Computed properties of HgZn2O3 (C2)

HgZn2O3 was modelled from CdZn2O3 (C2; itself made from ZnO by substitution) by replacing Cd by Hg.

Structure relaxed by PBE in the program VASP. Relaxed separately: the machine-learned potential MACE-MPA-0.

Computing times, on virtual CPUs of a shared server
Method | k-points | One run
PBE (VASP) | 6×6×4 | 3.6 min on 2 CPUs
LAK (VASP) | 6×6×4 | 8.4 min on 8 CPUs
MACE-MPA-0 | n/a | under 1 s on 1 CPU
One run is the wall time to compute the 12-atom cell from scratch, at fixed geometry with those k-points, plus any analysis of its bands, orbitals and charges, which differs between methods.

Formation energy (eV/atom): PBE gives −0.982, MACE-MPA-0 gives −1.122
Volume per atom (Å³): PBE gives 14.19, MACE-MPA-0 gives 14.21
Bulk modulus (GPa): MACE-MPA-0 gives 109

It has no band gap in PBE.

At 0 K, MACE-MPA-0 finds no imaginary vibration at the zone centre.

data_HgZn2O3
_symmetry_space_group_name_H-M 'C2'
_symmetry_Int_Tables_number 5
_cell_length_a 10.91
_cell_length_b 4.819
_cell_length_c 6.864
_cell_angle_alpha 90
_cell_angle_beta 109.32
_cell_angle_gamma 90
loop_
_atom_site_label
_atom_site_fract_x
_atom_site_fract_y
_atom_site_fract_z
O1 0.1653 0.4492 0.5602
O2 0.1501 0.4099 0.1008
O3 0.0181 0.891 0.2603
Zn1 0.1668 0.1653 0.3435
Zn2 0 0.6719 0
Zn3 0 0.6687 0.5
Hg1 0.1644 0.1643 0.8265

Zn has 4 O at 2.00 to 2.03 Å; Hg has 4 O at 2.27 to 2.29 Å.